La4Y2SbP3 (Amm2)

This crystal was modelled from La2YSb2 (P4/mbm) by replacing 75% of the Sb by P in an ordered pattern.

Method
VASP relaxed the cell in r2SCAN, with PBE PAW potentials (P, Y_sv, Sb, La), a 450 eV cutoff, Gaussian smearing of 0.1 eV. A copy was also relaxed with PBEsol (VASP) and the machine-learned potential PET-OMAD-S.

Computing times, on virtual CPUs of a shared Intel Xeon server
Method | k-points | One run
r2SCAN (VASP) | 4×4×8 | 2 min on 12 CPUs
PBEsol (VASP) | 4×4×8 | 1.9 min on 4 CPUs
PET-OMAD-S | n/a | under 1 s on 1 CPU
One run is the wall time to compute the 10-atom cell from scratch, at fixed geometry with those k-points, plus any analysis of its bands, orbitals and charges, which differs between methods.

The formation energy's elemental references include orthorhombic P. The density of states is a broadened average over interpolated bands, and can be 20% or more from the value at the Fermi level itself.

Structure
{"space_group": "Amm2 (No. 38)", "abc_angstrom": [4.2, 11.439, 11.333], "angles": [90, 90, 90], "sites": [["Y", "4e", 0.5, 0.2568, 0.2484], ["P", "4e", 0.5, 0.3391, 0.4999], ["P", "2b", 0.5, 0, 0.664], ["Sb", "2b", 0.5, 0, 0.3432], ["La", "4d", 0, 0.3443, 0.0084], ["La", "2a", 0, 0, 0.848], ["La", "2a", 0, 0, 0.1314]]}

Properties
Property | Method and value
Formation energy (eV/atom) | r2SCAN gives −1.365, PBEsol gives −1.216, PET-OMAD-S gives −1.185
Volume per atom (Å³) | r2SCAN gives 27.22, PBEsol gives 25.87, PET-OMAD-S gives 26.04
Bulk modulus (GPa) | PET-OMAD-S gives 66
Density of states within 0.4 eV of E_F (states/eV per atom) | r2SCAN gives 0.73, PBEsol gives 0.77

It has no band gap in r2SCAN, and the states at the Fermi level are mainly La d and Y d.

Stability
At 0 K, PET-OMAD-S finds a vibration that is very soft or unstable. Its r2SCAN energy of mixing from La2YSb2 and La2YP2 in the P4/mbm structure is +21 meV/atom.